Relaxed structures: Ga7AlN8

A uniaxial stress strained Ga7AlN8 along [010]. Positive strain is tensile. Indices refer to the conventional cell of the ordered crystal (Cm). On the hexagonal axes of the simpler crystal in which Al and Ga aren't told apart, [010] is of the type <11-20>. The atoms and the rest of the lattice relaxed, so that the only stress is the imposed one.

Ga7AlN8 (Cm), relaxed in PBE (VASP):
{"group": "Cm", "cell": {"a": 10.439, "b": 6.413, "c": 5.554, "beta": 90.01}, "sites": [["Al", "2a", 0.2508, 0, 0.6671], ["Ga", "2a", 0.0015, 0, 0.3347], ["Ga", "2a", 0.2506, 0.5, 0.6667], ["Ga", "2a", 0.4993, 0, 0.3339], ["Ga", "4b", 0.0004, 0.2496, 0.8325], ["Ga", "4b", 0.2506, 0.2491, 0.1663], ["N", "2a", 0.0623, 0.5, 0.6665], ["N", "2a", 0.0669, 0, 0.6675], ["N", "2a", 0.3098, 0, 0.3422], ["N", "2a", 0.3127, 0.5, 0.3323], ["N", "4b", 0.0615, 0.2505, 0.1664], ["N", "4b", 0.3107, 0.2441, 0.8293]]}

Ga7AlN8 (Cm), -0.5% uniaxial strain along [010], relaxed in PBE (VASP):
{"group": "Cm", "cell": {"a": 10.447, "b": 6.381, "c": 5.563, "beta": 90.01}, "sites": [["Al", "2a", 0.2507, 0, 0.667], ["Ga", "2a", 0.0014, 0, 0.3349], ["Ga", "2a", 0.2505, 0.5, 0.6665], ["Ga", "2a", 0.4991, 0, 0.3341], ["Ga", "4b", 0.0003, 0.2496, 0.8326], ["Ga", "4b", 0.2505, 0.2491, 0.1662], ["N", "2a", 0.0623, 0.5, 0.6658], ["N", "2a", 0.067, 0, 0.6669], ["N", "2a", 0.3099, 0, 0.3429], ["N", "2a", 0.3128, 0.5, 0.3329], ["N", "4b", 0.0616, 0.2505, 0.1658], ["N", "4b", 0.3108, 0.2441, 0.8299]]}

Ga7AlN8 (Cm), -1% uniaxial strain along [010], relaxed in PBE (VASP):
{"group": "Cm", "cell": {"a": 10.455, "b": 6.349, "c": 5.571, "beta": 90.01}, "sites": [["Al", "2a", 0.2506, 0, 0.6669], ["Ga", "2a", 0.0013, 0, 0.3351], ["Ga", "2a", 0.2503, 0.5, 0.6663], ["Ga", "2a", 0.499, 0, 0.3343], ["Ga", "4b", 0.0002, 0.2496, 0.8328], ["Ga", "4b", 0.2504, 0.2491, 0.166], ["N", "2a", 0.0624, 0.5, 0.6652], ["N", "2a", 0.0671, 0, 0.6663], ["N", "2a", 0.31, 0, 0.3435], ["N", "2a", 0.3129, 0.5, 0.3336], ["N", "4b", 0.0617, 0.2505, 0.1652], ["N", "4b", 0.3109, 0.2442, 0.8305]]}

Ga7AlN8 (Cm), -1.5% uniaxial strain along [010], relaxed in PBE (VASP):
{"group": "Cm", "cell": {"a": 10.463, "b": 6.317, "c": 5.58, "beta": 90.0}, "sites": [["Al", "2a", 0.2505, 0, 0.6668], ["Ga", "2a", 0.0013, 0, 0.3353], ["Ga", "2a", 0.2502, 0.5, 0.666], ["Ga", "2a", 0.4989, 0, 0.3344], ["Ga", "4b", 0.0001, 0.2496, 0.833], ["Ga", "4b", 0.2503, 0.2491, 0.1658], ["N", "2a", 0.0625, 0.5, 0.6645], ["N", "2a", 0.0673, 0, 0.6657], ["N", "2a", 0.3101, 0, 0.3441], ["N", "2a", 0.313, 0.5, 0.3342], ["N", "4b", 0.0618, 0.2505, 0.1645], ["N", "4b", 0.311, 0.2442, 0.8312]]}

Ga7AlN8 (Cm), -1.5% uniaxial strain along [010], other dimensions held, relaxed in PBE (VASP):
{"group": "Cm", "cell": {"a": 10.439, "b": 6.317, "c": 5.554, "beta": 90.01}, "sites": [["Al", "2a", 0.2505, 0, 0.6669], ["Ga", "2a", 0.0013, 0, 0.3352], ["Ga", "2a", 0.2502, 0.5, 0.6662], ["Ga", "2a", 0.4989, 0, 0.3343], ["Ga", "4b", 0, 0.2495, 0.8329], ["Ga", "4b", 0.2503, 0.2491, 0.1659], ["N", "2a", 0.0625, 0.5, 0.665], ["N", "2a", 0.0673, 0, 0.6661], ["N", "2a", 0.3101, 0, 0.3436], ["N", "2a", 0.3131, 0.5, 0.3338], ["N", "4b", 0.0618, 0.2505, 0.165], ["N", "4b", 0.311, 0.2442, 0.8307]]}
